Relaxed structures from a DFT study of B on W's site in WSe2 (P63/mmc)

They can include metastable forms and reference structures, such as a clean host or a free molecule. Learned potentials proposed many of the starting structures, and made any amorphous part.

A periodic cell (BSe36W17, charge -1), relaxed in r2SCAN+rVV10:
54
Lattice="9.9001 0 0 4.95 8.5737 0 0 0 13.1509" pbc="T T T"
Se 1.778 0.911 1.548
Se 4.958 0.936 1.544
Se 4.968 6.733 1.549
Se 8.141 0.918 1.563
Se 3.275 3.845 1.572
Se 6.617 3.867 1.571
Se 11.482 6.549 1.554
Se 8.339 6.555 1.563
Se 9.903 3.15 2.272
W 6.72 7.628 3.144
W 13.082 7.605 3.147
W 3.39 1.96 3.216
W 6.501 1.98 3.217
W 4.932 4.807 3.219
W 9.911 7.584 3.239
W 8.186 4.767 3.336
W 11.606 4.77 3.336
B 9.906 2.165 4.102
Se 1.623 1.048 4.771
Se 8.284 1.06 4.753
Se 4.966 6.809 4.775
Se 4.962 0.944 4.911
Se 3.36 3.839 4.933
Se 6.528 3.854 4.934
Se 8.237 6.729 4.935
Se 11.573 6.723 4.943
Se 9.886 3.937 5.123
Se 3.3 1.897 8.192
Se 6.598 1.897 8.192
Se 9.898 1.892 8.191
Se 4.948 4.762 8.194
Se 8.243 4.761 8.194
Se 11.555 4.759 8.193
Se 6.595 7.616 8.197
Se 9.899 7.617 8.197
Se 13.2 7.617 8.196
W 9.905 3.807 9.844
W 1.657 0.953 9.857
W 4.955 0.955 9.86
W 8.252 0.953 9.858
W 3.305 3.808 9.855
W 6.604 3.809 9.856
W 4.954 6.671 9.861
W 8.253 6.668 9.857
W 11.558 6.667 9.857
Se 3.297 1.899 11.522
Se 6.6 1.9 11.523
Se 9.898 1.901 11.516
Se 4.948 4.757 11.519
Se 8.253 4.752 11.512
Se 11.543 4.752 11.512
Se 6.601 7.618 11.522
Se 9.9 7.611 11.517
Se 13.194 7.619 11.523

A periodic cell (BSe36W17, charge -1, atomic moments summing to 1.7 μB), relaxed in r2SCAN+rVV10:
54
Lattice="9.9001 0 0 4.95 8.5737 0 0 0 13.1509" pbc="T T T"
Se 1.759 0.899 1.529
Se 4.954 0.911 1.508
Se 8.151 0.907 1.531
Se 4.961 6.68 1.549
Se 3.245 3.829 1.608
Se 6.65 3.854 1.601
Se 8.326 6.596 1.564
Se 11.495 6.596 1.562
Se 9.905 3.217 2.243
W 3.397 1.889 3.2
W 6.496 1.911 3.19
W 4.94 4.771 3.225
W 6.657 7.601 3.167
W 13.142 7.585 3.17
W 9.908 7.619 3.251
W 8.219 4.844 3.354
W 11.573 4.832 3.354
B 9.906 2.23 4.079
Se 8.32 1.069 4.726
Se 1.585 1.059 4.751
Se 4.963 6.729 4.824
Se 4.966 0.949 4.935
Se 3.331 3.801 4.906
Se 6.568 3.811 4.904
Se 8.224 6.774 4.959
Se 11.584 6.761 4.964
Se 9.888 3.983 5.138
Se 3.298 1.895 8.191
Se 6.599 1.895 8.192
Se 9.898 1.892 8.192
Se 4.948 4.757 8.192
Se 8.242 4.759 8.194
Se 11.555 4.759 8.193
Se 6.594 7.617 8.196
Se 9.899 7.616 8.197
Se 13.201 7.617 8.195
W 9.905 3.807 9.844
W 1.656 0.952 9.858
W 4.955 0.954 9.858
W 8.254 0.951 9.859
W 3.306 3.806 9.855
W 6.603 3.807 9.854
W 4.954 6.667 9.857
W 8.252 6.668 9.855
W 11.559 6.668 9.855
Se 3.297 1.899 11.522
Se 6.6 1.898 11.523
Se 9.898 1.901 11.517
Se 4.948 4.753 11.519
Se 8.252 4.752 11.51
Se 11.544 4.752 11.511
Se 6.599 7.615 11.521
Se 9.9 7.611 11.515
Se 13.198 7.616 11.522

A periodic cell (BSe36W17, charge +1), relaxed in r2SCAN+rVV10:
54
Lattice="9.9001 0 0 4.95 8.5737 0 0 0 13.1509" pbc="T T T"
Se 8.125 0.873 1.391
Se 4.866 0.938 1.637
Se 6.566 3.848 1.627
Se 4.967 6.61 1.621
Se 11.492 6.603 1.64
Se 8.26 6.678 1.594
Se 1.537 0.915 1.798
Se 9.814 3.739 1.795
Se 3.211 3.761 1.786
B 9.648 1.759 2.412
W 6.564 1.951 3.206
W 13.227 7.56 3.202
W 4.946 4.756 3.344
W 9.886 7.617 3.325
W 3.326 1.829 3.433
W 11.499 4.818 3.433
W 8.145 4.892 3.367
W 6.651 7.462 3.362
Se 8.794 1.263 4.303
Se 1.746 0.843 5.025
Se 5.083 0.949 4.979
Se 3.281 3.8 5.032
Se 6.619 3.762 4.987
Se 9.853 3.956 5.029
Se 4.917 6.7 4.986
Se 11.611 6.787 4.975
Se 8.29 6.698 5.1
Se 3.303 1.902 8.184
Se 6.611 1.902 8.188
Se 9.901 1.904 8.187
Se 4.951 4.762 8.185
Se 8.258 4.763 8.19
Se 11.548 4.766 8.183
Se 6.603 7.626 8.191
Se 9.909 7.625 8.194
Se 13.206 7.629 8.189
W 1.658 0.96 9.849
W 4.958 0.963 9.848
W 3.305 3.814 9.842
W 6.608 3.817 9.844
W 9.909 3.815 9.848
W 4.96 6.673 9.845
W 8.258 6.674 9.848
W 11.561 6.67 9.848
W 8.262 0.96 9.857
Se 3.302 1.909 11.511
Se 6.599 1.914 11.506
Se 9.908 1.908 11.515
Se 4.949 4.761 11.505
Se 8.253 4.764 11.509
Se 11.555 4.762 11.511
Se 6.605 7.623 11.509
Se 9.906 7.622 11.508
Se 13.206 7.612 11.506

A periodic cell (BSe36W17, charge +1, atomic moments summing to 1.6 μB), relaxed in r2SCAN+rVV10:
54
Lattice="9.9001 0 0 4.95 8.5737 0 0 0 13.1509" pbc="T T T"
Se 1.726 0.922 1.535
Se 4.971 0.936 1.599
Se 3.378 3.867 1.588
Se 8.304 6.627 1.6
Se 11.508 6.622 1.637
Se 4.94 6.658 1.625
Se 6.687 3.795 1.714
Se 8.227 0.909 1.767
Se 9.889 3.632 1.834
B 10.99 2.313 2.936
W 3.362 1.963 3.238
W 6.62 7.565 3.23
W 6.525 1.851 3.333
W 11.616 4.735 3.326
W 4.982 4.757 3.312
W 13.145 7.531 3.318
W 9.87 7.632 3.31
W 8.257 4.857 3.418
Se 1.321 1.153 4.599
Se 8.204 0.9 4.917
Se 4.979 6.689 4.946
Se 4.872 0.957 4.996
Se 3.344 3.803 4.987
Se 6.626 3.795 5
Se 9.876 3.962 5.044
Se 11.512 6.643 4.998
Se 8.212 6.794 5.023
Se 3.287 1.904 8.201
Se 6.594 1.897 8.195
Se 9.888 1.9 8.201
Se 4.942 4.762 8.201
Se 8.241 4.764 8.2
Se 11.542 4.761 8.2
Se 6.586 7.626 8.208
Se 9.89 7.62 8.205
Se 13.191 7.624 8.199
W 1.646 0.964 9.866
W 4.95 0.96 9.857
W 8.243 0.956 9.859
W 3.298 3.814 9.859
W 6.601 3.811 9.855
W 9.899 3.812 9.854
W 4.946 6.675 9.861
W 8.245 6.674 9.86
W 11.551 6.673 9.858
Se 3.296 1.907 11.521
Se 6.592 1.902 11.523
Se 9.885 1.905 11.519
Se 4.945 4.758 11.517
Se 8.243 4.757 11.514
Se 11.539 4.76 11.517
Se 6.589 7.62 11.519
Se 9.893 7.619 11.515
Se 13.189 7.622 11.521

A periodic cell (BSe36W17, atomic moments summing to 0.9 μB), relaxed in r2SCAN+rVV10:
54
Lattice="9.9001 0 0 4.95 8.5737 0 0 0 13.1509" pbc="T T T"
Se 8.147 0.886 1.409
Se 4.893 0.942 1.646
Se 6.546 3.857 1.632
Se 4.964 6.593 1.629
Se 11.508 6.625 1.645
Se 8.26 6.676 1.631
Se 1.549 0.912 1.794
Se 9.817 3.747 1.789
Se 3.194 3.752 1.782
B 9.673 1.775 2.416
W 6.584 1.958 3.225
W 13.24 7.574 3.223
W 4.911 4.737 3.345
W 9.901 7.624 3.333
W 3.327 1.819 3.424
W 8.148 4.84 3.351
W 11.487 4.827 3.424
W 6.613 7.488 3.351
Se 8.841 1.291 4.288
Se 1.736 0.841 5.012
Se 5.089 0.953 4.983
Se 3.259 3.789 5.029
Se 6.591 3.78 4.987
Se 9.848 3.943 5.017
Se 4.918 6.671 4.988
Se 11.617 6.789 4.983
Se 8.277 6.686 5.065
Se 3.302 1.901 8.182
Se 6.608 1.903 8.192
Se 9.899 1.903 8.191
Se 4.95 4.762 8.184
Se 8.256 4.762 8.187
Se 11.548 4.765 8.182
Se 6.601 7.624 8.188
Se 9.907 7.624 8.19
Se 13.205 7.628 8.193
W 1.66 0.959 9.847
W 4.959 0.961 9.847
W 3.306 3.814 9.842
W 6.609 3.819 9.845
W 9.909 3.817 9.847
W 4.961 6.672 9.846
W 8.259 6.675 9.844
W 11.562 6.673 9.847
W 8.261 0.961 9.859
Se 3.302 1.907 11.509
Se 6.598 1.912 11.51
Se 9.908 1.908 11.512
Se 4.947 4.76 11.506
Se 8.253 4.766 11.506
Se 11.553 4.762 11.507
Se 6.604 7.622 11.507
Se 9.904 7.62 11.505
Se 13.205 7.614 11.508

A periodic cell (BSe36W17, atomic moments summing to 2.6 μB), relaxed in r2SCAN+rVV10:
54
Lattice="9.9001 0 0 4.95 8.5737 0 0 0 13.1509" pbc="T T T"
Se 8.115 0.872 1.395
Se 4.867 0.928 1.599
Se 11.486 6.605 1.6
Se 3.233 3.772 1.734
Se 6.59 3.854 1.651
Se 4.981 6.635 1.651
Se 8.253 6.673 1.653
Se 1.521 0.947 1.811
Se 9.834 3.706 1.807
B 9.614 1.742 2.455
W 6.529 1.902 3.2
W 13.161 7.558 3.2
W 4.926 4.745 3.331
W 9.916 7.63 3.322
W 3.347 1.852 3.393
W 8.212 4.844 3.384
W 11.53 4.825 3.394
W 6.646 7.543 3.383
Se 8.752 1.241 4.328
Se 1.748 0.877 5.041
Se 5.065 0.946 5
Se 3.278 3.796 5.013
Se 6.605 3.769 4.962
Se 9.881 3.938 5.044
Se 4.914 6.687 4.964
Se 11.602 6.769 5
Se 8.302 6.701 5.052
Se 3.305 1.905 8.184
Se 6.612 1.904 8.189
Se 9.901 1.904 8.186
Se 4.955 4.765 8.184
Se 8.257 4.765 8.187
Se 11.551 4.766 8.184
Se 6.604 7.623 8.186
Se 9.907 7.623 8.193
Se 13.206 7.63 8.19
W 1.659 0.958 9.846
W 4.958 0.962 9.849
W 3.308 3.816 9.847
W 6.609 3.819 9.846
W 9.909 3.816 9.847
W 4.962 6.673 9.848
W 8.257 6.674 9.848
W 11.561 6.672 9.849
W 8.261 0.96 9.858
Se 3.301 1.908 11.512
Se 6.599 1.914 11.509
Se 9.91 1.908 11.514
Se 4.953 4.763 11.511
Se 8.255 4.764 11.512
Se 11.554 4.762 11.511
Se 6.606 7.623 11.511
Se 9.905 7.622 11.509
Se 13.207 7.614 11.508

A periodic cell (BSe36W17, charge -3), relaxed in r2SCAN+rVV10:
54
Lattice="9.9001 0 0 4.95 8.5737 0 0 0 13.1509" pbc="T T T"
Se 1.739 0.892 1.512
Se 9.89 3.921 1.515
Se 8.3 6.701 1.536
Se 5.057 0.954 1.552
Se 3.275 3.8 1.564
Se 6.591 3.784 1.595
Se 4.916 6.675 1.596
Se 11.595 6.767 1.559
Se 8.723 1.226 2.2
W 3.368 1.856 3.177
W 4.926 4.752 3.231
W 8.205 4.827 3.184
W 11.534 4.841 3.178
W 6.625 7.539 3.186
W 9.913 7.636 3.244
W 6.529 1.923 3.35
W 13.18 7.55 3.352
B 9.619 1.744 4.029
Se 1.518 0.967 4.69
Se 9.849 3.69 4.705
Se 3.247 3.783 4.838
Se 6.589 3.872 4.909
Se 4.993 6.628 4.916
Se 8.253 6.675 4.895
Se 4.89 0.941 4.972
Se 11.503 6.627 4.966
Se 8.145 0.888 5.127
Se 3.3 1.906 8.193
Se 6.6 1.91 8.194
Se 9.911 1.912 8.198
Se 4.95 4.761 8.19
Se 8.26 4.768 8.2
Se 11.55 4.76 8.197
Se 6.603 7.625 8.196
Se 9.902 7.625 8.199
Se 13.207 7.618 8.192
W 1.662 0.958 9.868
W 4.954 0.966 9.861
W 8.264 0.96 9.851
W 3.309 3.814 9.861
W 6.609 3.822 9.859
W 9.91 3.82 9.872
W 4.962 6.67 9.86
W 8.254 6.68 9.867
W 11.563 6.671 9.859
Se 3.304 1.905 11.542
Se 6.609 1.907 11.522
Se 9.901 1.903 11.532
Se 4.956 4.763 11.536
Se 8.252 4.767 11.534
Se 11.553 4.767 11.536
Se 6.6 7.625 11.538
Se 9.909 7.625 11.527
Se 13.207 7.626 11.52

A periodic cell (BSe36W17, charge -2, atomic moments summing to 0.8 μB), relaxed in r2SCAN+rVV10:
54
Lattice="9.9001 0 0 4.95 8.5737 0 0 0 13.1509" pbc="T T T"
Se 1.739 0.877 1.538
Se 9.875 3.941 1.526
Se 8.285 6.696 1.533
Se 5.08 0.954 1.557
Se 3.255 3.788 1.559
Se 6.584 3.784 1.591
Se 4.915 6.664 1.589
Se 11.609 6.788 1.564
Se 8.783 1.262 2.228
W 3.362 1.822 3.166
W 4.91 4.74 3.227
W 8.179 4.822 3.201
W 11.503 4.853 3.163
W 6.605 7.524 3.204
W 9.916 7.638 3.238
W 6.56 1.939 3.343
W 13.215 7.567 3.343
B 9.653 1.762 4.067
Se 1.534 0.941 4.731
Se 9.833 3.716 4.736
Se 3.211 3.764 4.806
Se 6.565 3.868 4.918
Se 4.978 6.606 4.924
Se 11.512 6.637 4.949
Se 8.255 6.677 4.9
Se 4.905 0.941 4.957
Se 8.163 0.897 5.136
Se 3.301 1.906 8.193
Se 6.599 1.911 8.192
Se 9.909 1.911 8.194
Se 4.949 4.761 8.193
Se 8.257 4.766 8.196
Se 11.55 4.761 8.196
Se 6.605 7.624 8.197
Se 9.902 7.623 8.197
Se 13.206 7.618 8.192
W 8.262 0.961 9.847
W 1.661 0.96 9.863
W 4.957 0.963 9.858
W 3.307 3.814 9.86
W 6.609 3.82 9.857
W 9.908 3.819 9.865
W 4.96 6.672 9.857
W 8.258 6.676 9.862
W 11.561 6.674 9.857
Se 3.303 1.904 11.532
Se 6.608 1.906 11.518
Se 9.9 1.904 11.524
Se 4.952 4.763 11.526
Se 8.253 4.764 11.526
Se 11.552 4.767 11.528
Se 6.601 7.624 11.527
Se 9.908 7.624 11.521
Se 13.205 7.627 11.515

A periodic cell (BSe36W17, charge +1), relaxed in r2SCAN+rVV10:
54
Lattice="9.9001 0 0 4.95 8.5737 0 0 0 13.1509" pbc="T T T"
Se 8.246 0.889 1.484
Se 4.931 0.98 1.618
Se 6.641 3.854 1.597
Se 4.982 6.581 1.553
Se 11.545 6.668 1.615
Se 8.232 6.82 1.62
Se 3.246 3.789 1.729
Se 9.865 3.938 1.671
Se 1.516 1.102 1.799
B 9.741 0.767 2.894
W 6.631 1.944 3.212
W 8.303 4.908 3.242
W 13.272 7.566 3.215
W 4.968 4.755 3.297
W 6.536 7.619 3.302
W 9.941 7.684 3.305
W 3.366 1.878 3.405
W 11.526 4.85 3.373
Se 8.667 1.215 4.575
Se 6.695 3.825 4.896
Se 1.762 0.919 5.022
Se 5.116 0.987 4.972
Se 3.316 3.836 5
Se 9.911 3.986 4.993
Se 4.956 6.658 4.981
Se 8.263 6.731 4.977
Se 11.63 6.799 4.966
Se 3.304 1.916 8.181
Se 6.609 1.919 8.185
Se 9.9 1.922 8.182
Se 4.954 4.774 8.185
Se 8.254 4.779 8.184
Se 11.549 4.779 8.18
Se 6.601 7.638 8.185
Se 9.905 7.638 8.188
Se 13.206 7.64 8.185
W 1.656 0.975 9.842
W 4.959 0.975 9.844
W 8.262 0.973 9.849
W 3.305 3.827 9.841
W 6.61 3.829 9.845
W 9.907 3.834 9.843
W 4.958 6.687 9.845
W 8.257 6.689 9.845
W 11.56 6.686 9.844
Se 3.301 1.921 11.506
Se 6.603 1.922 11.508
Se 9.905 1.926 11.506
Se 4.95 4.772 11.503
Se 8.254 4.782 11.509
Se 11.553 4.778 11.506
Se 6.602 7.64 11.505
Se 9.904 7.636 11.504
Se 13.205 7.631 11.505

A periodic cell (BSe36W17, atomic moments summing to 0.9 μB), relaxed in r2SCAN+rVV10:
54
Lattice="9.9001 0 0 4.95 8.5737 0 0 0 13.1509" pbc="T T T"
Se 8.185 0.948 1.506
Se 4.91 0.923 1.626
Se 6.496 3.846 1.583
Se 4.955 6.621 1.611
Se 8.294 6.585 1.645
Se 11.517 6.632 1.63
Se 1.673 0.852 1.7
Se 9.895 3.647 1.803
Se 3.182 3.739 1.75
B 8.818 2.316 2.893
W 6.556 1.948 3.231
W 13.221 7.59 3.231
W 4.892 4.731 3.316
W 8.173 4.71 3.316
W 6.641 7.538 3.278
W 9.922 7.612 3.32
W 3.313 1.78 3.373
W 11.495 4.831 3.419
Se 8.674 1.17 4.568
Se 4.945 6.673 4.937
Se 1.739 0.842 5.003
Se 5.054 0.934 4.984
Se 3.252 3.768 5.002
Se 6.552 3.785 4.984
Se 9.886 3.936 5.043
Se 8.253 6.633 4.984
Se 11.614 6.784 4.994
Se 3.308 1.899 8.207
Se 6.614 1.903 8.211
Se 9.91 1.9 8.21
Se 4.954 4.763 8.211
Se 8.257 4.76 8.212
Se 11.556 4.765 8.207
Se 6.608 7.617 8.213
Se 9.908 7.62 8.213
Se 13.212 7.627 8.215
W 1.666 0.952 9.873
W 4.962 0.958 9.873
W 8.266 0.96 9.88
W 3.308 3.81 9.87
W 6.61 3.814 9.873
W 9.913 3.812 9.869
W 4.964 6.672 9.876
W 8.261 6.669 9.874
W 11.565 6.672 9.873
Se 3.306 1.902 11.539
Se 6.604 1.908 11.536
Se 9.917 1.905 11.536
Se 4.951 4.759 11.534
Se 8.26 4.758 11.535
Se 11.556 4.76 11.534
Se 6.611 7.619 11.541
Se 9.909 7.619 11.534
Se 13.209 7.619 11.537

A periodic cell (BSe36W17, charge -1, atomic moments summing to 1.7 μB), relaxed in r2SCAN+rVV10:
54
Lattice="9.9001 0 0 4.95 8.5737 0 0 0 13.1509" pbc="T T T"
Se 8.18 0.968 1.527
Se 4.902 0.948 1.606
Se 6.515 3.878 1.59
Se 8.287 6.607 1.646
Se 11.501 6.648 1.607
Se 4.954 6.677 1.627
Se 1.669 0.889 1.683
Se 3.212 3.784 1.716
Se 9.911 3.628 1.833
B 8.8 2.337 2.939
W 6.528 1.953 3.228
W 13.162 7.603 3.231
W 3.326 1.843 3.347
W 8.196 4.735 3.327
W 4.901 4.771 3.305
W 6.653 7.592 3.28
W 9.912 7.634 3.309
W 11.51 4.847 3.393
Se 8.602 1.16 4.593
Se 4.939 6.714 4.92
Se 1.728 0.892 4.991
Se 5.025 0.957 4.983
Se 3.266 3.796 4.983
Se 6.55 3.813 4.974
Se 8.257 6.661 4.969
Se 11.584 6.783 5.002
Se 9.888 3.934 5.057
Se 3.307 1.891 8.202
Se 6.612 1.893 8.207
Se 9.909 1.891 8.205
Se 4.954 4.752 8.207
Se 8.256 4.751 8.206
Se 11.555 4.754 8.204
Se 6.606 7.607 8.206
Se 9.906 7.61 8.209
Se 13.211 7.615 8.211
W 1.665 0.941 9.868
W 4.96 0.949 9.871
W 8.264 0.948 9.876
W 3.308 3.8 9.87
W 6.61 3.804 9.871
W 9.912 3.802 9.866
W 4.964 6.661 9.873
W 8.259 6.659 9.872
W 11.563 6.661 9.871
Se 3.303 1.891 11.538
Se 6.605 1.896 11.535
Se 9.915 1.894 11.534
Se 4.952 4.75 11.534
Se 8.26 4.748 11.534
Se 11.553 4.749 11.533
Se 6.61 7.61 11.54
Se 9.906 7.609 11.532
Se 13.208 7.608 11.535

A periodic cell (BSe36W17, charge -2, atomic moments summing to 0.8 μB), relaxed in r2SCAN+rVV10:
54
Lattice="9.9001 0 0 4.95 8.5737 0 0 0 13.1509" pbc="T T T"
Se 9.916 3.865 1.526
Se 5.045 0.967 1.602
Se 3.352 3.814 1.594
Se 6.574 3.856 1.577
Se 8.301 6.718 1.588
Se 11.608 6.731 1.586
Se 1.731 0.953 1.658
Se 4.988 6.753 1.682
Se 8.462 1.052 1.843
B 9.014 2.654 2.966
W 8.253 4.814 3.205
W 11.612 4.791 3.21
W 3.395 1.906 3.266
W 6.606 1.948 3.31
W 4.963 4.796 3.277
W 6.715 7.64 3.301
W 9.949 7.625 3.275
W 13.168 7.595 3.37
Se 9.949 3.45 4.584
Se 1.763 0.924 4.942
Se 3.315 3.814 4.912
Se 6.635 3.873 4.939
Se 8.338 6.624 4.941
Se 4.996 0.962 4.955
Se 11.528 6.597 4.971
Se 5.015 6.709 4.952
Se 8.181 0.903 5.051
Se 3.307 1.897 8.165
Se 6.61 1.899 8.164
Se 9.913 1.897 8.163
Se 11.555 4.75 8.168
Se 4.957 4.756 8.17
Se 8.263 4.753 8.169
Se 6.611 7.615 8.162
Se 9.908 7.615 8.17
Se 13.209 7.615 8.161
W 1.667 0.946 9.832
W 8.264 0.949 9.827
W 4.962 0.955 9.834
W 3.312 3.802 9.835
W 6.613 3.805 9.834
W 9.913 3.803 9.838
W 4.965 6.668 9.832
W 8.259 6.665 9.834
W 11.566 6.664 9.831
Se 3.307 1.892 11.506
Se 6.613 1.895 11.5
Se 9.91 1.891 11.498
Se 4.96 4.758 11.498
Se 8.256 4.755 11.498
Se 11.56 4.755 11.498
Se 6.609 7.616 11.503
Se 9.91 7.614 11.495
Se 13.21 7.617 11.496

A periodic cell (BSe36W17, charge -2, atomic moments summing to 0.8 μB), relaxed in r2SCAN+rVV10:
54
Lattice="9.9001 0 0 4.95 8.5737 0 0 0 13.1509" pbc="T T T"
Se 5.026 0.917 1.62
Se 6.616 3.821 1.625
Se 11.599 6.665 1.611
Se 1.733 0.901 1.698
Se 9.96 3.696 1.744
Se 3.328 3.758 1.679
Se 8.328 6.626 1.656
Se 5.018 6.666 1.663
Se 8.405 0.998 1.776
W 3.406 1.823 3.318
W 6.585 1.894 3.316
B 8.912 2.451 3.306
W 4.977 4.75 3.311
W 8.278 4.74 3.31
W 11.601 4.803 3.311
W 13.22 7.537 3.315
W 6.698 7.572 3.32
W 9.976 7.599 3.315
Se 1.741 0.893 4.945
Se 8.401 0.99 4.853
Se 9.963 3.681 4.867
Se 3.328 3.765 4.948
Se 5.031 0.913 5.013
Se 6.615 3.817 4.989
Se 8.334 6.618 4.975
Se 5.013 6.66 4.968
Se 11.6 6.66 5.017
Se 3.314 1.898 8.222
Se 6.618 1.9 8.226
Se 9.919 1.899 8.229
Se 4.964 4.757 8.23
Se 8.268 4.755 8.229
Se 11.562 4.755 8.227
Se 6.616 7.617 8.224
Se 9.915 7.617 8.234
Se 13.217 7.62 8.229
W 1.677 0.95 9.892
W 4.971 0.959 9.894
W 8.273 0.955 9.893
W 3.319 3.806 9.894
W 6.622 3.809 9.894
W 9.922 3.809 9.894
W 4.974 6.67 9.894
W 8.267 6.667 9.893
W 11.575 6.666 9.893
Se 3.312 1.895 11.567
Se 6.619 1.899 11.561
Se 9.92 1.897 11.558
Se 4.964 4.756 11.558
Se 8.267 4.755 11.559
Se 11.564 4.756 11.559
Se 6.617 7.618 11.563
Se 9.916 7.615 11.553
Se 13.217 7.62 11.557

A periodic cell (BSe36W17, charge -3), relaxed in r2SCAN+rVV10:
54
Lattice="9.9001 0 0 4.95 8.5737 0 0 0 13.1509" pbc="T T T"
Se 1.752 0.918 1.509
Se 5.061 0.943 1.561
Se 3.259 3.812 1.629
Se 6.615 3.814 1.639
Se 9.894 3.876 1.639
Se 4.931 6.647 1.619
Se 8.264 6.683 1.633
Se 11.576 6.732 1.59
Se 8.529 1.131 1.947
W 3.386 1.841 3.207
W 6.589 7.632 3.239
W 6.542 1.923 3.341
W 4.942 4.738 3.28
W 8.225 4.805 3.301
W 11.516 4.853 3.269
W 9.929 7.648 3.283
W 13.164 7.557 3.342
B 9.746 0.736 3.545
Se 1.496 1.109 4.697
Se 3.25 3.776 4.885
Se 9.875 3.874 4.93
Se 8.222 6.736 4.927
Se 4.931 0.943 5.003
Se 8.259 0.936 4.998
Se 6.597 3.84 4.966
Se 4.979 6.612 4.971
Se 11.525 6.669 5
Se 3.286 1.911 8.202
Se 6.59 1.912 8.201
Se 9.895 1.919 8.206
Se 4.935 4.769 8.2
Se 8.243 4.772 8.196
Se 11.535 4.767 8.196
Se 6.585 7.63 8.201
Se 9.889 7.628 8.206
Se 13.191 7.63 8.199
W 1.646 0.961 9.876
W 4.941 0.968 9.872
W 8.247 0.965 9.865
W 3.289 3.82 9.87
W 6.594 3.824 9.868
W 9.892 3.829 9.874
W 4.941 6.677 9.869
W 8.235 6.676 9.869
W 11.548 6.673 9.869
Se 3.29 1.91 11.546
Se 6.596 1.912 11.537
Se 9.889 1.914 11.54
Se 4.939 4.768 11.541
Se 8.237 4.771 11.543
Se 11.535 4.771 11.546
Se 6.586 7.625 11.542
Se 9.889 7.624 11.534
Se 13.19 7.633 11.537

A periodic cell (BSe36W17, charge -3), relaxed in r2SCAN+rVV10:
54
Lattice="9.9001 0 0 4.95 8.5737 0 0 0 13.1509" pbc="T T T"
Se 1.72 0.894 1.642
Se 4.989 0.927 1.581
Se 6.591 3.841 1.613
Se 8.309 6.618 1.642
Se 4.99 6.652 1.621
Se 11.56 6.663 1.578
Se 8.315 0.979 1.66
Se 3.278 3.772 1.679
Se 9.97 3.613 1.836
B 8.885 2.46 3.232
W 3.392 1.82 3.299
W 6.561 1.899 3.265
W 4.945 4.759 3.296
W 8.272 4.751 3.32
W 11.561 4.85 3.336
W 6.646 7.567 3.282
W 9.957 7.619 3.294
W 13.199 7.552 3.26
Se 8.477 1.043 4.728
Se 1.716 0.911 4.926
Se 3.296 3.764 4.936
Se 4.983 6.668 4.943
Se 8.291 6.66 4.949
Se 5.025 0.932 4.994
Se 6.587 3.816 4.968
Se 9.938 3.805 4.964
Se 11.598 6.727 5.011
Se 3.315 1.89 8.193
Se 6.622 1.893 8.2
Se 9.923 1.895 8.2
Se 4.966 4.752 8.201
Se 8.266 4.751 8.199
Se 11.566 4.752 8.198
Se 6.616 7.609 8.197
Se 9.915 7.612 8.207
Se 13.222 7.615 8.203
W 1.678 0.941 9.868
W 8.275 0.949 9.873
W 4.971 0.953 9.87
W 3.32 3.798 9.87
W 6.621 3.802 9.87
W 9.922 3.806 9.867
W 4.975 6.662 9.872
W 8.265 6.659 9.871
W 11.575 6.659 9.869
Se 3.314 1.891 11.546
Se 6.622 1.894 11.542
Se 9.926 1.895 11.537
Se 8.268 4.749 11.54
Se 4.966 4.75 11.539
Se 11.566 4.751 11.538
Se 6.62 7.613 11.547
Se 9.919 7.611 11.534
Se 13.219 7.613 11.539
